Relaxed structures: MgLaPd

One point defect at a time was put into MgLaPd: La-on-Mg antisite; Mg-on-La antisite. The perfect cell has 27 atoms. Its lattice was held, and the atoms relaxed.

A neutral La-on-Mg antisite in MgLaPd (P-62m), 27-atom cell, relaxed in r2SCAN:
27
Lattice="7.7573 0 4.1527 -3.8786 6.718 4.1527 -3.8786 -6.718 4.1527" pbc="T T T"
Mg -0.928 -1.634 2.088
Mg 1.879 -0.013 2.088
La -0.944 1.635 2.172
La -2.148 -3.914 4.109
La 1.623 -2.811 4.136
La 4.464 -0.097 4.109
Pd -3.862 6.689 4.146
La -3.34 -0.122 4.219
Pd 0.075 -0.13 4.186
La 1.776 2.832 4.219
La -2.33 4.035 4.236
Mg -0.907 1.57 6.146
Pd 0.002 -4.491 6.22
Pd 3.888 -2.247 6.22
Mg -0.928 -1.576 6.238
Mg 1.828 0.016 6.238
Pd -3.9 2.236 6.205
Pd 0.013 4.496 6.205
Pd -3.875 -2.197 6.25
Pd 3.84 2.257 6.25
La 1.565 -2.712 8.21
La -3.247 -0.005 8.286
Pd -0.024 0.041 8.287
La 1.628 2.81 8.286
Mg -0.902 -1.543 10.361
Mg 1.787 0.01 10.361
Mg -0.912 1.579 10.408

A neutral La-on-Mg antisite in MgLaPd (P-62m), 27-atom cell, relaxed in PBEsol:
27
Lattice="7.6303 0 4.1297 -3.8151 6.608 4.1297 -3.8151 -6.608 4.1297" pbc="T T T"
Mg -0.919 -1.62 2.073
Mg 1.862 -0.014 2.073
La -0.935 1.619 2.138
La -2.132 -3.857 4.089
La 1.588 -2.751 4.119
La 4.407 -0.082 4.089
Pd -3.797 6.577 4.115
La -3.256 -0.103 4.189
Pd 0.06 -0.104 4.167
La 1.717 2.768 4.189
La -2.283 3.954 4.205
Mg -0.906 1.57 6.131
Pd 0.001 -4.417 6.186
Pd 3.824 -2.209 6.186
Pd -3.807 -2.149 6.214
Mg -0.922 -1.578 6.208
Mg 1.828 0.01 6.208
Pd -3.834 2.2 6.176
Pd 3.765 2.222 6.214
Pd 0.012 4.42 6.176
La 1.545 -2.676 8.174
La -3.186 0.001 8.242
Pd -0.019 0.033 8.242
La 1.592 2.76 8.242
Mg -0.899 -1.546 10.302
Mg 1.789 0.006 10.302
Mg -0.909 1.574 10.344

A neutral Mg-on-La antisite in MgLaPd (P-62m), 27-atom cell, relaxed in r2SCAN:
27
Lattice="7.7573 0 4.1527 -3.8786 6.718 4.1527 -3.8786 -6.718 4.1527" pbc="T T T"
Mg -0.952 1.648 1.943
Mg -0.905 -1.54 2.053
Mg 1.787 0.014 2.053
La -2.252 -3.901 4.132
La 4.504 0 4.132
La -2.252 3.9 4.111
La 1.612 -2.792 4.155
La -3.228 -0.078 4.166
Pd 0.012 -0.021 4.159
La 1.682 2.757 4.166
Pd -3.861 -2.269 6.205
Mg -0.905 1.567 6.205
Pd -3.871 2.217 6.21
Pd 3.895 2.209 6.205
Pd 0.015 4.461 6.21
Pd 0.012 -4.443 6.277
Pd 3.842 -2.232 6.277
Mg -0.836 -1.599 6.331
Mg 1.802 -0.076 6.331
Mg 2.906 -5.033 6.375
Mg 1.577 -2.732 8.339
La -3.26 0 8.313
Pd -0.063 0.109 8.346
La 1.63 2.824 8.313
Mg -0.85 -1.592 10.307
Mg 1.804 -0.06 10.307
Pd 0.034 -0.059 12.415

A neutral Mg-on-La antisite in MgLaPd (P-62m), 27-atom cell, relaxed in PBEsol:
27
Lattice="7.6303 0 4.1297 -3.8151 6.608 4.1297 -3.8151 -6.608 4.1297" pbc="T T T"
Mg -0.904 -1.545 2.045
Mg 1.791 0.011 2.045
Mg -0.945 1.636 1.95
La -2.221 -3.846 4.114
La 1.582 -2.74 4.13
La -3.166 -0.066 4.139
Pd 0.008 -0.015 4.133
La 4.441 0 4.114
La 1.64 2.709 4.139
La -2.222 3.848 4.095
Pd 0.002 -4.383 6.235
Pd -3.788 -2.22 6.176
Pd 3.795 -2.193 6.235
Mg -0.904 1.566 6.176
Pd -3.809 2.188 6.177
Pd 3.817 2.17 6.176
Pd 0.01 4.393 6.177
Mg 2.853 -4.941 6.319
Mg -0.844 -1.59 6.278
Mg 1.799 -0.064 6.278
Mg 1.546 -2.677 8.289
La -3.191 0 8.267
Pd -0.049 0.085 8.296
La 1.595 2.764 8.267
Mg -0.856 -1.591 10.262
Mg 1.806 -0.054 10.262
Pd 0.029 -0.05 12.35
